Relaxed structures: Cu2HgGeS4

Biaxial strain was applied to Cu2HgGeS4 in the (001) plane. Positive strain is tensile. The atoms and the rest of the lattice relaxed, so that the only stress is the imposed one.

Cu2HgGeS4 (I-42m), relaxed in LDA (SIESTA):
{"group": "I-42m", "cell": {"a": 5.447, "c": 10.375}, "sites": [["Cu", "4d", 0, 0.5, 0.25], ["Ge", "2b", 0, 0, 0.5], ["Hg", "2a", 0, 0, 0], ["S", "8i", 0.229, 0.229, 0.3624]]}

Cu2HgGeS4 (I-42m), +0.75% biaxial strain in the (001) plane, relaxed in r2SCAN (our DFT code):
{"group": "I-42m", "cell": {"a": 5.548, "c": 10.39}, "sites": [["Cu", "4d", 0, 0.5, 0.25], ["Ge", "2b", 0, 0, 0.5], ["Hg", "2a", 0, 0, 0], ["S", "8i", 0.2249, 0.2249, 0.3647]]}

Cu2HgGeS4 (I-42m), +0.75% biaxial strain in the (001) plane, relaxed in PBEsol (our DFT code):
{"group": "I-42m", "cell": {"a": 5.498, "c": 10.352}, "sites": [["Cu", "4d", 0, 0.5, 0.25], ["Ge", "2b", 0, 0, 0.5], ["Hg", "2a", 0, 0, 0], ["S", "8i", 0.2274, 0.2274, 0.363]]}

Cu2HgGeS4 (I-42m), +1.5% biaxial strain in the (001) plane, relaxed in r2SCAN (our DFT code):
{"group": "I-42m", "cell": {"a": 5.589, "c": 10.284}, "sites": [["Cu", "4d", 0, 0.5, 0.25], ["Ge", "2b", 0, 0, 0.5], ["Hg", "2a", 0, 0, 0], ["S", "8i", 0.2246, 0.2246, 0.3644]]}

Cu2HgGeS4 (I-42m), +1.5% biaxial strain in the (001) plane, relaxed in PBEsol (our DFT code):
{"group": "I-42m", "cell": {"a": 5.539, "c": 10.245}, "sites": [["Cu", "4d", 0, 0.5, 0.25], ["Ge", "2b", 0, 0, 0.5], ["Hg", "2a", 0, 0, 0], ["S", "8i", 0.2272, 0.2272, 0.3626]]}

Cu2HgGeS4 (I-42m), +2.25% biaxial strain in the (001) plane, relaxed in r2SCAN (our DFT code):
{"group": "I-42m", "cell": {"a": 5.631, "c": 10.179}, "sites": [["Cu", "4d", 0, 0.5, 0.25], ["Ge", "2b", 0, 0, 0.5], ["Hg", "2a", 0, 0, 0], ["S", "8i", 0.2244, 0.2244, 0.3641]]}

Cu2HgGeS4 (I-42m), +2.25% biaxial strain in the (001) plane, relaxed in PBEsol (our DFT code):
{"group": "I-42m", "cell": {"a": 5.58, "c": 10.138}, "sites": [["Cu", "4d", 0, 0.5, 0.25], ["Ge", "2b", 0, 0, 0.5], ["Hg", "2a", 0, 0, 0], ["S", "8i", 0.227, 0.227, 0.3623]]}

Cu2HgGeS4 (I-42m), +2.25% biaxial strain in the (001) plane, relaxed in LDA (SIESTA):
{"group": "I-42m", "cell": {"a": 5.57, "c": 10.046}, "sites": [["Cu", "4d", 0, 0.5, 0.25], ["Ge", "2b", 0, 0, 0.5], ["Hg", "2a", 0, 0, 0], ["S", "8i", 0.2286, 0.2286, 0.3614]]}

Cu2HgGeS4 (I-42m), +2.25% biaxial strain in the (001) plane, other dimensions held, relaxed in r2SCAN (our DFT code):
{"group": "I-42m", "cell": {"a": 5.631, "c": 10.495}, "sites": [["Cu", "4d", 0, 0.5, 0.25], ["Ge", "2b", 0, 0, 0.5], ["Hg", "2a", 0, 0, 0], ["S", "8i", 0.2242, 0.2242, 0.3652]]}

Cu2HgGeS4 (I-42m), +2.25% biaxial strain in the (001) plane, other dimensions held, relaxed in PBEsol (our DFT code):
{"group": "I-42m", "cell": {"a": 5.58, "c": 10.458}, "sites": [["Cu", "4d", 0, 0.5, 0.25], ["Ge", "2b", 0, 0, 0.5], ["Hg", "2a", 0, 0, 0], ["S", "8i", 0.2269, 0.2269, 0.3633]]}
